Relaxed structures: Sn2HgBi2

Films of Sn2HgBi2 were cut with (100) or (101) faces. Each has the bulk's composition, and bare surfaces. Indices refer to the conventional cell of the ordered crystal (P4/mbm). The in-plane lattice was held at the bulk's, and all atoms relaxed.

Sn2HgBi2 (P4/mbm), relaxed in r2SCAN+SOC (our DFT code):
{"group": "P4/mbm", "cell": {"a": 8.769, "c": 3.994}, "sites": [["Bi", "4h", 0.151, 0.349, 0.5], ["Hg", "2a", 0, 0, 0], ["Sn", "4g", 0.1413, 0.6413, 0]]}

Sn2HgBi2 (P4/mbm), relaxed in vdW-DF-cx (SIESTA):
{"group": "P4/mbm", "cell": {"a": 8.655, "c": 4.01}, "sites": [["Bi", "4h", 0.149, 0.351, 0.5], ["Hg", "2a", 0, 0, 0], ["Sn", "4g", 0.1461, 0.6461, 0]]}

The (100) surface of Sn2HgBi2 (P4/mbm), 12.9 Å film, relaxed in r2SCAN (our DFT code):
15
Lattice="8.7741 0 0 0 3.9858 0 0 0 24.1426" pbc="T T F"
Sn 5.791 0 6.393
Bi 3.316 1.993 6.688
Hg 0.207 0 7.093
Bi 5.884 1.993 8.796
Sn 3.344 0 9.055
Sn 8.487 0 10.472
Bi 1.878 1.993 11.726
Hg 4.387 0 12.071
Bi 6.896 1.993 12.417
Sn 0.287 0 13.671
Sn 5.43 0 15.088
Bi 2.89 1.993 15.347
Hg 8.567 0 17.05
Bi 5.458 1.993 17.455
Sn 2.983 0 17.75

The (100) surface of Sn2HgBi2 (P4/mbm), 12.9 Å film, relaxed in vdW-DF-cx (SIESTA):
15
Lattice="8.6564 0 0 0 4.0101 0 0 0 24.1426" pbc="T T F"
Bi 3.624 2.005 6.581
Sn 6.181 0 6.681
Hg 0.42 0 7.549
Sn 3.15 0 8.942
Bi 5.857 2.005 9.113
Sn 8.274 0 10.511
Bi 1.965 2.005 11.524
Hg 4.328 0 12.071
Bi 6.691 2.005 12.619
Sn 0.383 0 13.632
Bi 2.8 2.005 15.029
Sn 5.507 0 15.201
Hg 8.236 0 16.594
Sn 2.475 0 17.462
Bi 5.032 2.005 17.562
